Relaxed structures: Hf3NbN4

One point defect at a time was put into Hf3NbN4: N vacancy (next to 4 Hf and 2 Nb); N vacancy (next to 6 Hf); Hf-on-Nb antisite. The perfect cell has 32 atoms. Its lattice was held, and the atoms relaxed.

A neutral N vacancy (next to 4 Hf and 2 Nb) in Hf3NbN4 (Pm-3m), 32-atom cell, relaxed in PBE (VASP):
{"group": "I4/mmm", "cell": {"a": 9.014, "c": 9.014}, "sites": [["Hf", "8f", 0.25, 0.25, 0.25], ["Hf", "8i", 0, 0.2481, 0], ["Hf", "8j", 0, 0.2497, 0.5], ["N", "2a", 0, 0, 0], ["N", "4c", 0, 0.5, 0], ["N", "8h", 0.2483, 0.2483, 0], ["N", "16n", 0, 0.2507, 0.2487], ["Nb", "4d", 0, 0.5, 0.25], ["Nb", "4e", 0, 0, 0.2603]]}

A neutral N vacancy (next to 6 Hf) in Hf3NbN4 (Pm-3m), 32-atom cell, relaxed in PBE (VASP):
{"group": "Im-3m", "cell": {"a": 9.014}, "sites": [["Hf", "12d", 0, 0.25, 0.5], ["Hf", "12e", 0, 0, 0.2505], ["N", "6b", 0, 0, 0.5], ["N", "24h", 0, 0.2516, 0.2516], ["Nb", "8c", 0.25, 0.25, 0.25]]}

A neutral Hf-on-Nb antisite in Hf3NbN4 (Pm-3m), 32-atom cell, relaxed in PBE (VASP):
{"group": "Im-3m", "cell": {"a": 9.014}, "sites": [["Hf", "2a", 0, 0, 0], ["Hf", "24h", 0, 0.2516, 0.2516], ["N", "8c", 0.25, 0.25, 0.25], ["N", "12d", 0, 0.25, 0.5], ["N", "12e", 0, 0, 0.2461], ["Nb", "6b", 0, 0, 0.5]]}
